Relaxed structures: Bi2Sn2O7

Biaxial strain was applied to Bi2Sn2O7 in the (001) plane. Positive strain is tensile. Indices refer to the conventional cell of the ordered crystal (Fd-3m). The atoms and the rest of the lattice relaxed, so that the only stress is the imposed one.

Bi2Sn2O7 (Fd-3m), unstable to distortion according to a learned potential, relaxed in PBEsol (VASP):
{"group": "Fd-3m", "origin": 2, "cell": {"a": 10.629}, "sites": [["Bi", "16d", 0, 0, 0.5], ["O", "8b", 0.125, 0.125, 0.625], ["O", "48f", 0.0825, 0.375, 0.375], ["Sn", "16c", 0, 0, 0]]}

Bi2Sn2O7 (Fd-3m), +1.5% biaxial strain in the (001) plane, relaxed in PBEsol (VASP):
{"group": "I4_1/amd", "origin": 2, "cell": {"a": 7.628, "c": 10.496}, "sites": [["Bi", "8c", 0, 0, 0], ["O", "4a", 0, 0.25, 0.875], ["O", "8e", 0, 0.25, 0.1679], ["O", "16g", 0.2071, 0.0429, 0.375], ["Sn", "8d", 0, 0, 0.5]]}

Bi2Sn2O7 (Fd-3m), +3% biaxial strain in the (001) plane, relaxed in PBEsol (VASP):
{"group": "I4_1/amd", "origin": 2, "cell": {"a": 7.741, "c": 10.369}, "sites": [["Bi", "8c", 0, 0, 0], ["O", "4a", 0, 0.25, 0.875], ["O", "8e", 0, 0.25, 0.1681], ["O", "16g", 0.2065, 0.0435, 0.375], ["Sn", "8d", 0, 0, 0.5]]}

Bi2Sn2O7 (Fd-3m), +4.5% biaxial strain in the (001) plane, relaxed in PBEsol (VASP):
{"group": "I4_1/amd", "origin": 2, "cell": {"a": 7.854, "c": 10.25}, "sites": [["Bi", "8c", 0, 0, 0], ["O", "4a", 0, 0.25, 0.875], ["O", "8e", 0, 0.25, 0.1683], ["O", "16g", 0.2058, 0.0442, 0.375], ["Sn", "8d", 0, 0, 0.5]]}

Bi2Sn2O7 (Fd-3m), +4.5% biaxial strain in the (001) plane, other dimensions held, relaxed in PBEsol (VASP):
{"group": "I4_1/amd", "origin": 2, "cell": {"a": 7.854, "c": 10.629}, "sites": [["Bi", "8c", 0, 0, 0], ["O", "4a", 0, 0.25, 0.875], ["O", "8e", 0, 0.25, 0.1684], ["O", "16g", 0.2053, 0.0447, 0.375], ["Sn", "8d", 0, 0, 0.5]]}
